Relaxed structures from a DFT study of interstitial Co in C (Fd-3m)

They can include metastable forms and reference structures, such as a clean host or a free molecule. Learned potentials proposed many of the starting structures, and made any amorphous part.

A periodic cell (C128Co, charge +3), relaxed in r2SCAN with forces of up to 0.21 eV/Å left:
129
Lattice="7.1195 -7.1195 0 7.1195 0 7.1195 0 -7.1195 7.1195" pbc="T T T"
C 4.892 -3.996 1.348
C 3.1 -2.224 1.337
C 1.318 -0.449 1.328
C 6.68 -5.784 1.351
C 7.552 -8.455 2.225
C 5.783 -6.674 2.232
C 4.006 -4.894 2.232
C 2.22 -3.117 2.232
C 6.671 -7.563 3.117
C 4.896 -5.784 3.119
C 8.445 -5.786 3.119
C 3.115 -4.007 3.117
C 6.676 -4.007 3.119
C 4.901 -2.256 3.095
C 1.319 -2.233 3.113
C 3.007 -0.5 3.061
C 7.578 -10.219 4.018
C 9.312 -8.476 4.003
C 5.783 -8.449 4.006
C 4.007 -6.673 4.007
C 7.559 -6.673 4.007
C 2.232 -4.893 4.008
C 5.785 -4.896 4.007
C 4.005 -3.126 4.001
C 4.821 -0.609 4.747
C 6.68 -9.33 4.896
C 4.896 -7.561 4.896
C 8.446 -7.559 4.894
C 3.12 -5.784 4.896
C 6.672 -5.783 4.897
C 1.35 -3.995 4.899
C 4.896 -4.008 4.894
C 8.433 -3.984 4.908
C 3.096 -2.244 4.885
C 6.687 -2.237 4.895
C 10.077 -5.633 5.043
C 7.613 -11.978 5.822
C 5.799 -10.203 5.81
C 9.349 -10.233 5.788
C 11.109 -8.478 5.762
C 4.005 -8.448 5.785
C 7.57 -8.446 5.791
C 2.232 -6.672 5.786
C 5.785 -6.673 5.784
C 9.328 -6.67 5.8
C 4.007 -4.895 5.785
C 7.555 -4.89 5.79
C 5.785 -3.117 5.782
C 6.687 -11.109 6.69
C 4.891 -9.332 6.684
C 8.46 -9.34 6.674
C 3.114 -7.564 6.672
C 6.677 -7.561 6.673
C 10.239 -7.562 6.669
C 1.351 -5.782 6.685
C 4.896 -5.786 6.671
C 8.434 -5.772 6.696
C 3.118 -4.006 6.673
C 6.667 -4.002 6.678
C 4.892 -2.229 6.667
C 8.444 -2.216 6.681
C 6.694 -0.478 6.691
C 12.03 -5.799 6.789
C 10.193 -3.928 6.752
C 7.578 -13.78 7.582
C 5.8 -11.988 7.598
C 9.349 -12.01 7.566
C 4.004 -10.208 7.592
C 7.577 -10.224 7.575
C 11.125 -10.237 7.562
C 5.796 -8.459 7.555
C 9.352 -8.454 7.563
C 12.896 -8.463 7.571
C 2.219 -8.449 7.563
C 4.005 -6.679 7.554
C 7.571 -6.676 7.565
C 11.118 -6.687 7.592
C 5.785 -4.898 7.562
C 9.328 -4.889 7.593
C 7.556 -3.113 7.567
C 4.901 -7.585 8.423
C 3.095 -5.796 8.435
C 6.688 -5.785 8.442
C 8.46 -11.125 8.459
C 6.683 -9.343 8.456
C 10.241 -9.346 8.453
C 8.464 -7.563 8.452
C 12.015 -7.574 8.466
C 10.23 -5.782 8.47
C 4.893 -4.014 8.45
C 8.446 -3.999 8.464
C 6.667 -2.227 8.454
C 9.311 -13.796 9.322
C 11.108 -12.037 9.32
C 5.796 -10.243 9.34
C 9.352 -10.236 9.345
C 12.895 -10.23 9.338
C 4.017 -8.492 9.307
C 7.585 -8.459 9.34
C 11.123 -8.454 9.346
C 5.834 -6.704 9.293
C 9.349 -6.676 9.349
C 7.578 -4.899 9.339
C 7.57 -12.008 9.353
C 4.823 -5.931 10.07
C 10.237 -11.13 10.237
C 8.464 -9.347 10.236
C 12.014 -9.333 10.226
C 6.697 -7.574 10.224
C 10.239 -7.563 10.237
C 8.466 -5.782 10.234
C 6.693 -3.989 10.205
C 4.067 -6.979 10.819
C 9.326 -12 11.126
C 7.57 -10.235 11.123
C 11.116 -10.207 11.111
C 5.834 -8.506 11.095
C 9.348 -8.451 11.124
C 7.59 -6.676 11.124
C 13.05 -11.873 11.163
Co 11.888 -12.974 11.946
C 12.019 -11.013 12.006
C 10.229 -9.33 12.017
C 8.466 -7.567 12.018
C 6.785 -5.759 12.042
C 9.326 -10.206 12.912
C 7.576 -8.46 12.901
C 10.983 -11.894 13.015
C 13.051 -13.752 13.053

A periodic cell (C128Co, net moment 1 μB), relaxed in r2SCAN with forces of up to 0.12 eV/Å left:
129
Lattice="7.1195 -7.1195 0 7.1195 0 7.1195 0 -7.1195 7.1195" pbc="T T T"
C 6.683 -5.786 1.346
C 4.895 -4 1.342
C 3.118 -2.226 1.334
C 1.337 -0.446 1.336
C 7.563 -8.454 2.227
C 5.785 -6.677 2.23
C 4.003 -4.895 2.229
C 2.226 -3.116 2.226
C 6.674 -7.564 3.117
C 4.895 -5.785 3.117
C 8.445 -5.785 3.108
C 3.118 -4.006 3.117
C 6.675 -4.007 3.115
C 1.337 -2.226 3.116
C 4.896 -2.237 3.106
C 3.072 -0.49 3.073
C 7.58 -10.217 3.999
C 5.783 -8.451 4.005
C 9.327 -8.471 3.999
C 4.004 -6.675 4.005
C 7.56 -6.676 4.005
C 2.228 -4.894 4.004
C 5.783 -4.896 4.005
C 4.003 -3.119 4.005
C 6.683 -9.334 4.895
C 4.895 -7.562 4.895
C 8.447 -7.571 4.895
C 3.118 -5.785 4.895
C 6.673 -5.785 4.895
C 10.124 -5.776 4.903
C 1.346 -3.998 4.895
C 4.895 -4.008 4.895
C 8.445 -3.998 4.894
C 3.106 -2.237 4.896
C 6.683 -2.236 4.894
C 4.887 -0.565 4.889
C 7.591 -12.008 5.792
C 5.789 -10.21 5.791
C 9.343 -10.236 5.784
C 4.003 -8.451 5.784
C 7.563 -8.452 5.784
C 11.114 -8.481 5.792
C 2.228 -6.676 5.785
C 5.783 -6.674 5.784
C 9.318 -6.678 5.792
C 4.004 -4.896 5.784
C 7.559 -4.894 5.785
C 5.783 -3.119 5.785
C 6.674 -11.128 6.674
C 4.896 -9.334 6.682
C 8.454 -9.345 6.674
C 3.118 -7.564 6.673
C 6.675 -7.563 6.675
C 10.236 -7.563 6.675
C 1.347 -5.785 6.682
C 4.895 -5.785 6.673
C 8.444 -5.785 6.683
C 3.115 -4.007 6.675
C 6.673 -4.006 6.673
C 10.192 -3.959 6.715
C 4.894 -2.237 6.683
C 8.455 -2.224 6.673
C 6.72 -0.496 6.719
C 12.025 -5.8 6.788
C 7.58 -13.8 7.581
C 5.789 -12.012 7.59
C 9.344 -12.017 7.564
C 3.998 -10.22 7.579
C 7.562 -10.236 7.564
C 11.124 -10.237 7.564
C 2.226 -8.455 7.563
C 5.782 -8.453 7.564
C 9.343 -8.454 7.564
C 12.909 -8.474 7.581
C 4.003 -6.676 7.56
C 7.562 -6.672 7.564
C 11.118 -6.683 7.592
C 5.784 -4.894 7.56
C 9.328 -4.89 7.579
C 7.563 -3.116 7.563
C 4.895 -7.571 8.446
C 3.108 -5.786 8.444
C 6.682 -5.784 8.445
C 4.895 -3.999 8.445
C 8.454 -11.126 8.454
C 6.674 -9.345 8.454
C 10.235 -9.345 8.454
C 8.454 -7.564 8.455
C 12.015 -7.573 8.465
C 10.229 -5.785 8.464
C 8.456 -4.005 8.455
C 6.676 -2.226 8.455
C 9.329 -13.799 9.331
C 7.563 -12.017 9.345
C 11.116 -12.011 9.318
C 5.782 -10.238 9.343
C 9.343 -10.236 9.344
C 12.909 -10.217 9.328
C 3.998 -8.472 9.327
C 7.562 -8.453 9.345
C 11.124 -8.453 9.345
C 5.789 -6.678 9.319
C 9.344 -6.672 9.345
C 7.579 -4.89 9.329
C 4.897 -5.783 10.125
C 10.235 -11.127 10.234
C 8.454 -9.344 10.234
C 12.013 -9.333 10.225
C 6.674 -7.562 10.236
C 10.235 -7.563 10.234
C 8.466 -5.784 10.228
C 6.719 -3.957 10.19
C 11.019 -13.913 11.019
C 13.003 -11.896 11.011
C 9.317 -12.009 11.118
C 7.562 -10.236 11.125
C 11.114 -10.208 11.114
C 5.79 -8.481 11.117
C 9.343 -8.453 11.125
C 7.589 -6.679 11.119
Co 12.027 -12.906 12.022
C 12.017 -11.006 12.005
C 10.226 -9.333 12.013
C 8.464 -7.571 12.014
C 6.79 -5.783 12.017
C 9.326 -10.216 12.91
C 7.58 -8.472 12.91
C 13.009 -13.902 13.029
C 10.994 -11.906 12.996

A periodic cell (C128Co, charge +2, net moment 1 μB), relaxed in r2SCAN with forces of up to 0.16 eV/Å left:
129
Lattice="7.1195 -7.1195 0 7.1195 0 7.1195 0 -7.1195 7.1195" pbc="T T T"
C 3.103 -2.225 1.335
C 1.32 -0.445 1.331
C 6.683 -5.78 1.355
C 4.894 -3.994 1.352
C 7.552 -8.455 2.225
C 5.785 -6.673 2.234
C 4.004 -4.894 2.234
C 2.218 -3.116 2.231
C 6.673 -7.561 3.119
C 4.896 -5.784 3.121
C 8.452 -5.786 3.123
C 3.112 -4.009 3.116
C 6.681 -4.008 3.12
C 4.903 -2.26 3.092
C 1.32 -2.23 3.116
C 3.011 -0.502 3.059
C 7.573 -10.219 4.012
C 9.313 -8.476 4
C 5.784 -8.446 4.007
C 4.005 -6.672 4.008
C 7.562 -6.671 4.009
C 2.226 -4.894 4.008
C 5.786 -4.895 4.007
C 4.003 -3.128 4
C 4.828 -0.623 4.746
C 6.683 -9.326 4.899
C 4.896 -7.559 4.896
C 8.453 -7.557 4.893
C 3.116 -5.783 4.897
C 6.674 -5.782 4.898
C 1.344 -3.996 4.898
C 4.896 -4.009 4.894
C 8.44 -3.985 4.907
C 3.095 -2.247 4.886
C 6.69 -2.239 4.894
C 10.097 -5.632 5.048
C 7.601 -11.981 5.818
C 5.796 -10.194 5.811
C 9.344 -10.236 5.786
C 11.106 -8.485 5.759
C 4.004 -8.446 5.785
C 7.572 -8.443 5.787
C 2.226 -6.672 5.786
C 5.786 -6.672 5.784
C 9.335 -6.666 5.798
C 4.005 -4.895 5.784
C 7.559 -4.89 5.79
C 5.786 -3.119 5.782
C 6.682 -11.109 6.69
C 4.894 -9.328 6.685
C 8.462 -9.339 6.674
C 3.112 -7.564 6.671
C 6.681 -7.559 6.672
C 10.245 -7.559 6.667
C 1.344 -5.782 6.684
C 4.896 -5.786 6.671
C 8.44 -5.773 6.695
C 3.116 -4.007 6.673
C 6.67 -4.003 6.677
C 10.196 -3.93 6.75
C 4.894 -2.23 6.666
C 8.444 -2.213 6.68
C 6.695 -0.468 6.697
C 12.029 -5.778 6.795
C 7.574 -13.787 7.581
C 5.797 -11.988 7.606
C 9.344 -12.013 7.563
C 4.004 -10.208 7.591
C 7.575 -10.225 7.574
C 11.125 -10.238 7.562
C 5.795 -8.458 7.553
C 9.354 -8.453 7.561
C 12.894 -8.46 7.57
C 2.217 -8.449 7.564
C 4.002 -6.68 7.551
C 7.572 -6.674 7.563
C 11.121 -6.682 7.593
C 5.786 -4.898 7.56
C 9.329 -4.884 7.592
C 7.557 -3.113 7.567
C 4.904 -7.587 8.419
C 3.096 -5.794 8.433
C 6.69 -5.786 8.44
C 4.894 -4.014 8.45
C 8.461 -11.124 8.46
C 6.683 -9.344 8.455
C 10.243 -9.345 8.454
C 8.466 -7.564 8.451
C 12.015 -7.57 8.468
C 10.23 -5.782 8.47
C 8.444 -4 8.466
C 6.665 -2.226 8.454
C 9.313 -13.799 9.323
C 11.106 -12.04 9.314
C 5.795 -10.246 9.341
C 9.355 -10.238 9.346
C 12.894 -10.23 9.339
C 4.015 -8.493 9.306
C 7.583 -8.46 9.339
C 11.123 -8.452 9.348
C 5.83 -6.707 9.284
C 9.345 -6.673 9.35
C 7.568 -4.897 9.342
C 7.573 -12.012 9.356
C 4.83 -5.931 10.057
C 10.245 -11.132 10.24
C 8.466 -9.348 10.236
C 12.015 -9.332 10.23
C 6.693 -7.576 10.223
C 10.236 -7.561 10.238
C 8.46 -5.783 10.235
C 6.694 -3.983 10.213
C 4.077 -6.987 10.811
C 9.335 -12.001 11.133
C 7.572 -10.236 11.125
C 11.12 -10.206 11.117
C 5.83 -8.515 11.092
C 9.345 -8.45 11.126
C 7.579 -6.674 11.126
C 13.028 -11.871 11.162
Co 11.887 -13.002 11.92
C 12.026 -11.006 12.022
C 10.229 -9.33 12.018
C 8.46 -7.565 12.017
C 6.764 -5.761 12.04
C 9.328 -10.207 12.916
C 7.568 -8.458 12.903
C 11.015 -11.893 13.024
C 13.03 -13.754 13.052

A periodic cell (C128Co, charge -1), relaxed in r2SCAN with forces of up to 0.26 eV/Å left:
129
Lattice="7.1195 -7.1195 0 7.1195 0 7.1195 0 -7.1195 7.1195" pbc="T T T"
C 6.666 -5.801 1.323
C 4.905 -4.035 1.308
C 1.314 -0.457 1.316
C 7.558 -8.484 2.215
C 5.776 -6.696 2.213
C 3.943 -5.007 2.194
C 2.035 -3.299 2.307
Co 3.768 -2.911 2.438
C 2.895 -4.273 3.034
C 6.67 -7.589 3.099
C 4.877 -5.816 3.102
C 8.448 -5.801 3.097
C 6.711 -4.053 3.112
C 1.295 -2.282 3.123
C 3.09 -0.427 3.066
C 5.135 -2.311 3.314
C 7.537 -10.258 4.014
C 5.78 -8.475 3.992
C 9.354 -8.488 3.976
C 3.994 -6.698 3.995
C 7.562 -6.699 3.988
C 2.181 -4.974 4.044
C 5.778 -4.921 3.995
C 4.16 -3.04 4.171
C 6.671 -9.369 4.885
C 4.891 -7.58 4.874
C 8.46 -7.592 4.872
C 3.104 -5.814 4.896
C 6.673 -5.811 4.878
C 10.233 -5.804 4.878
C 1.324 -4.031 4.9
C 4.912 -4.045 4.926
C 8.458 -4.023 4.885
C 3.149 -2.221 4.918
C 6.703 -2.229 4.913
C 4.897 -0.445 4.89
C 7.552 -12.028 5.784
C 9.349 -10.251 5.774
C 5.789 -10.246 5.76
C 4.003 -8.461 5.753
C 7.565 -8.476 5.768
C 11.123 -8.452 5.794
C 2.219 -6.685 5.766
C 5.782 -6.695 5.77
C 9.341 -6.698 5.766
C 4.003 -4.92 5.778
C 7.56 -4.915 5.77
C 5.804 -3.14 5.8
C 4.92 -9.352 6.622
C 3.097 -7.552 6.629
C 6.668 -11.14 6.666
C 8.454 -9.367 6.661
C 6.679 -7.586 6.66
C 10.236 -7.58 6.665
C 1.326 -5.8 6.665
C 4.89 -5.795 6.655
C 8.454 -5.805 6.653
C 12.007 -5.799 6.663
C 3.115 -4.023 6.663
C 6.677 -4.022 6.669
C 10.231 -4.01 6.652
C 4.9 -2.24 6.672
C 8.437 -2.238 6.653
C 6.667 -0.46 6.665
C 9.338 -12.027 7.55
C 4.017 -10.196 7.461
C 2.171 -8.437 7.495
C 4.005 -6.664 7.526
C 7.561 -6.695 7.55
C 11.114 -6.705 7.541
C 9.334 -4.914 7.544
C 7.551 -3.14 7.546
C 7.547 -13.808 7.557
C 5.775 -12.028 7.556
C 7.561 -10.252 7.556
C 11.122 -10.251 7.553
C 5.789 -8.469 7.552
C 9.34 -8.476 7.551
C 12.901 -8.473 7.559
C 5.779 -4.914 7.551
C 3.187 -9.147 8.196
C 8.452 -11.144 8.444
C 10.232 -9.365 8.442
C 8.448 -7.592 8.441
C 12.01 -7.586 8.441
C 4.914 -7.538 8.42
C 3.108 -5.793 8.434
C 6.662 -5.811 8.443
C 10.221 -5.844 8.413
C 4.89 -4.023 8.441
C 8.405 -4.044 8.42
C 6.671 -2.248 8.443
C 6.682 -9.363 8.457
C 3.91 -8.29 9.17
C 9.317 -13.791 9.327
C 7.569 -12.045 9.337
C 11.117 -12.03 9.329
C 9.34 -10.252 9.332
C 12.897 -10.256 9.332
C 7.564 -8.471 9.337
C 11.118 -8.475 9.332
C 5.785 -6.686 9.327
C 9.325 -6.71 9.328
C 7.53 -4.939 9.325
C 5.868 -10.272 9.388
C 10.231 -11.142 10.221
C 8.455 -9.365 10.226
C 12.011 -9.364 10.22
C 6.681 -7.57 10.228
C 10.227 -7.587 10.22
C 4.889 -5.802 10.217
C 8.417 -5.838 10.237
C 6.66 -4.032 10.225
C 11.116 -13.81 11.101
C 9.34 -12.033 11.11
C 12.89 -12.034 11.111
C 7.575 -10.257 11.125
C 11.118 -10.251 11.11
C 9.339 -8.473 11.111
C 5.836 -8.423 11.147
C 7.549 -6.702 11.113
C 12.01 -11.141 11.999
C 10.23 -9.361 11.997
C 8.45 -7.582 12.003
C 6.666 -5.799 12.005
C 12.893 -13.801 12.897
C 11.116 -12.029 12.888
C 9.336 -10.249 12.889
C 7.567 -8.473 12.901

A periodic cell (C128Co, charge -1), relaxed in r2SCAN with forces of up to 0.30 eV/Å left:
129
Lattice="7.1195 -7.1195 0 7.1195 0 7.1195 0 -7.1195 7.1195" pbc="T T T"
C 6.736 -5.804 1.341
C 4.789 -3.887 1.346
C 3.087 -2.198 1.33
C 1.337 -0.45 1.333
Co 4.651 -5.778 1.542
C 7.574 -8.471 2.232
C 3.7 -4.574 2.173
C 2.167 -3.064 2.244
C 5.918 -6.764 2.328
C 6.73 -7.623 3.146
C 8.455 -5.785 3.12
C 6.657 -4.012 3.106
C 1.316 -2.207 3.121
C 4.881 -2.215 3.119
C 3.108 -0.442 3.115
C 3.036 -3.913 3.195
C 5.026 -5.912 3.259
C 7.553 -10.232 4.013
C 5.787 -8.474 4.019
C 9.336 -8.449 4.013
C 4.02 -6.69 4.029
C 7.582 -6.688 4.026
C 2.199 -4.878 4.029
C 5.795 -4.909 4.025
C 3.987 -3.094 4.029
C 6.667 -9.353 4.905
C 4.889 -7.585 4.914
C 8.461 -7.56 4.909
C 3.115 -5.781 4.892
C 6.69 -5.784 4.913
C 10.229 -5.787 4.889
C 1.323 -4.004 4.91
C 4.89 -4.01 4.892
C 8.448 -4.004 4.885
C 3.113 -2.223 4.9
C 6.669 -2.228 4.884
C 4.896 -0.456 4.875
C 7.562 -12.01 5.781
C 5.776 -10.234 5.786
C 9.334 -10.23 5.793
C 4.002 -8.455 5.783
C 7.559 -8.456 5.792
C 11.111 -8.473 5.764
C 2.224 -6.669 5.778
C 5.783 -6.679 5.79
C 9.34 -6.674 5.788
C 3.999 -4.895 5.784
C 7.563 -4.898 5.784
C 5.777 -3.124 5.774
C 10.228 -7.585 6.649
C 12.05 -5.829 6.566
C 6.674 -11.123 6.667
C 4.88 -9.332 6.663
C 8.448 -9.341 6.686
C 3.109 -7.561 6.669
C 6.671 -7.562 6.68
C 1.337 -5.785 6.67
C 4.892 -5.785 6.673
C 8.442 -5.776 6.666
C 3.11 -4.006 6.674
C 6.669 -4.007 6.668
C 10.223 -4.002 6.663
C 4.896 -2.242 6.659
C 8.449 -2.224 6.666
C 6.685 -0.455 6.662
C 11.231 -6.837 7.364
C 5.829 -12.033 7.484
C 3.977 -10.185 7.532
C 9.283 -4.865 7.541
C 7.579 -13.807 7.559
C 9.339 -12.014 7.563
C 7.555 -10.232 7.565
C 11.119 -10.239 7.56
C 5.775 -8.452 7.561
C 12.929 -8.497 7.551
C 2.213 -8.445 7.56
C 9.337 -8.448 7.565
C 3.997 -6.672 7.561
C 7.558 -6.669 7.564
C 5.777 -4.894 7.562
C 7.547 -3.109 7.56
C 12.036 -7.672 8.415
C 8.412 -3.973 8.446
C 6.682 -2.236 8.448
C 8.451 -11.121 8.454
C 6.661 -9.345 8.454
C 10.227 -9.348 8.45
C 4.887 -7.562 8.451
C 8.449 -7.551 8.457
C 3.11 -5.785 8.454
C 6.665 -5.781 8.453
C 4.889 -4.005 8.452
C 10.029 -5.601 8.557
C 9.338 -13.793 9.344
C 7.567 -12.013 9.341
C 11.117 -12.014 9.341
C 5.751 -10.222 9.344
C 9.337 -10.233 9.336
C 12.898 -10.235 9.341
C 7.556 -8.451 9.336
C 11.12 -8.467 9.33
C 3.99 -8.446 9.341
C 5.776 -6.674 9.34
C 7.543 -4.884 9.345
C 9.301 -6.636 9.362
C 10.228 -11.123 10.23
C 8.45 -9.34 10.225
C 12.01 -9.35 10.234
C 6.67 -7.562 10.228
C 10.241 -7.544 10.22
C 4.89 -5.784 10.23
C 6.663 -4 10.235
C 8.425 -5.776 10.255
C 11.118 -13.795 11.117
C 9.341 -12.016 11.121
C 12.898 -12.013 11.12
C 7.554 -10.236 11.111
C 11.119 -10.235 11.12
C 5.775 -8.456 11.113
C 9.344 -8.446 11.108
C 7.557 -6.668 11.121
C 12.009 -11.123 12.009
C 10.231 -9.34 12.004
C 8.457 -7.562 12.004
C 6.684 -5.788 11.997
C 12.933 -13.81 12.846
C 11.123 -12.023 12.889
C 9.338 -10.233 12.891
C 7.566 -8.457 12.891

A periodic cell (C128Co, charge -1), relaxed in r2SCAN with forces of up to 0.26 eV/Å left:
129
Lattice="7.1195 -7.1195 0 7.1195 0 7.1195 0 -7.1195 7.1195" pbc="T T T"
C 6.672 -5.774 1.331
C 4.886 -3.975 1.339
C 1.336 -0.432 1.325
C 7.56 -8.458 2.232
C 5.785 -6.667 2.222
C 3.997 -4.888 2.224
C 2.07 -3.235 2.33
Co 3.296 -2.042 2.945
C 6.679 -7.557 3.111
C 4.901 -5.779 3.111
C 8.457 -5.769 3.1
C 3.096 -4.073 3.143
C 6.701 -4.015 3.111
C 1.219 -2.281 3.174
C 5.024 -2.334 3.228
C 7.494 -10.261 4.033
C 5.784 -8.446 3.999
C 4.007 -6.666 3.999
C 7.576 -6.67 3.996
C 2.217 -4.921 4.027
C 5.806 -4.906 4.008
C 9.184 -8.56 4.132
C 4.083 -3.21 4.106
C 6.657 -9.343 4.905
C 8.448 -7.565 4.9
C 4.905 -7.55 4.88
C 3.117 -5.784 4.897
C 6.696 -5.785 4.884
C 10.245 -5.778 4.874
C 1.321 -4.014 4.905
C 4.926 -4.049 4.939
C 8.468 -3.995 4.885
C 6.697 -2.213 4.907
C 4.888 -0.446 4.869
C 3.097 -2.251 4.969
C 7.554 -12.014 5.789
C 9.337 -10.258 5.815
C 5.78 -10.22 5.78
C 4.012 -8.432 5.765
C 7.559 -8.443 5.79
C 11.118 -8.45 5.782
C 2.228 -6.659 5.767
C 5.8 -6.662 5.772
C 9.352 -6.666 5.769
C 4.016 -4.897 5.79
C 7.581 -4.886 5.777
C 5.805 -3.115 5.796
C 4.919 -9.322 6.648
C 3.117 -7.522 6.632
C 4.912 -5.75 6.646
C 6.669 -11.114 6.676
C 8.454 -9.339 6.681
C 6.701 -7.554 6.658
C 10.238 -7.554 6.667
C 1.334 -5.778 6.669
C 8.476 -5.772 6.665
C 12.009 -5.774 6.669
C 3.117 -4.004 6.68
C 6.697 -3.99 6.675
C 10.244 -3.979 6.67
C 4.904 -2.216 6.67
C 8.457 -2.208 6.659
C 6.671 -0.438 6.665
C 4.024 -10.184 7.532
C 2.209 -8.415 7.506
C 5.828 -8.426 7.53
C 4.037 -6.607 7.499
C 7.556 -13.787 7.558
C 5.774 -11.999 7.565
C 9.344 -11.994 7.551
C 7.563 -10.223 7.566
C 11.13 -10.223 7.558
C 9.348 -8.444 7.562
C 12.907 -8.448 7.561
C 7.582 -6.658 7.553
C 11.121 -6.666 7.56
C 5.802 -4.876 7.555
C 9.352 -4.876 7.558
C 7.576 -3.103 7.562
C 3.22 -9.151 8.272
C 5.016 -7.457 8.348
C 10.24 -9.335 8.447
C 8.461 -7.555 8.449
C 12.018 -7.555 8.447
C 6.698 -5.765 8.449
C 10.238 -5.773 8.446
C 3.117 -5.737 8.413
C 4.904 -3.989 8.444
C 8.456 -11.113 8.45
C 6.678 -9.335 8.453
C 8.449 -4.005 8.457
C 6.679 -2.217 8.45
C 3.998 -8.109 9.002
C 9.33 -13.732 9.306
C 7.569 -12.01 9.342
C 11.13 -11.992 9.326
C 9.347 -10.222 9.337
C 12.902 -10.225 9.339
C 7.569 -8.448 9.337
C 11.126 -8.443 9.336
C 9.348 -6.668 9.338
C 5.826 -6.637 9.32
C 7.558 -4.895 9.334
C 5.807 -10.242 9.361
C 3.223 -7.376 10.041
C 10.241 -11.11 10.223
C 8.462 -9.334 10.229
C 12.015 -9.333 10.227
C 6.683 -7.559 10.223
C 10.239 -7.556 10.228
C 4.919 -5.754 10.217
C 8.453 -5.787 10.231
C 6.656 -4.012 10.235
C 11.144 -13.758 11.077
C 9.351 -12.004 11.112
C 12.901 -12.006 11.113
C 7.575 -10.226 11.122
C 11.125 -10.223 11.118
C 5.808 -8.462 11.13
C 9.346 -8.442 11.119
C 7.56 -6.67 11.115
C 12.014 -11.115 12.008
C 10.241 -9.329 12.005
C 8.453 -7.553 12.006
C 6.668 -5.782 12.009
C 12.892 -13.789 12.894
C 11.121 -12.002 12.896
C 9.35 -10.22 12.895
C 7.57 -8.449 12.901
